Trigonal Ta2W2Se5Te3 from first principles

The starting structure is that of WSe2 (P6_3/mmc), with 3/8 of the Se replaced by Te and 1/2 of the W replaced by Ta in one ordered arrangement.

How was it computed?
VASP relaxed the cell in PBE+D3(BJ), with PBE PAW potentials (Se, Te, Ta_pv, W_sv), a 450 eV cutoff, Gaussian smearing of 0.1 eV.

Computing times, on virtual CPUs of a shared server
Method | k-points | One run
PBE+D3(BJ) (VASP) | 10×10×1 | 4.2 min on 1 CPU
r2SCAN (VASP) | 10×10×1 | 44 min on 1 CPU
One run is the wall time to compute the 12-atom cell from scratch, at fixed geometry with those k-points, plus any analysis of its bands, orbitals and charges, which differs between methods.

The density of states is a broadened average over interpolated bands, and can be 20% or more from the value at the Fermi level itself. The orbitals' densities at the program's own Fermi level add up to more than the PBE+D3(BJ) density of states. Two such values in three are over 10% too low, and some by half. The k-mesh alone can make changes of about 3% in the density of states, so its trend here is hardly resolved. A review of the runs doubts the density of states, as the average over energy may be far from the value at the Fermi level itself, and can even change the other way.

What does the calculation predict?
Property | PBE+D3(BJ)
Formation energy (eV/atom) | −0.459
Volume per atom (Å³) | 22.03
Density of states within 0.4 eV of E_F (states/eV per atom) | 0.44

It has no band gap in PBE+D3(BJ), and the states at the Fermi level are mainly Ta d and Te p.

Where are the atoms?
data_Ta2W2Se5Te3
_symmetry_space_group_name_H-M 'P3m1'
_symmetry_Int_Tables_number 156
_cell_length_a 3.407
_cell_length_b 3.407
_cell_length_c 26.294
_cell_angle_alpha 90
_cell_angle_beta 90
_cell_angle_gamma 120
loop_
_atom_site_label
_atom_site_fract_x
_atom_site_fract_y
_atom_site_fract_z
Se1 0.3333 0.6667 0.1854
Se2 0 0 0.9361
Se3 0.3333 0.6667 0.6939
Se4 0 0 0.8079
Se5 0.3333 0.6667 0.5691
Te1 0 0 0.4507
Te2 0 0 0.3016
Te3 0.3333 0.6667 0.0522
Ta1 0.3333 0.6667 0.376
Ta2 0.3333 0.6667 0.8719
W1 0 0 0.1239
W2 0 0 0.6314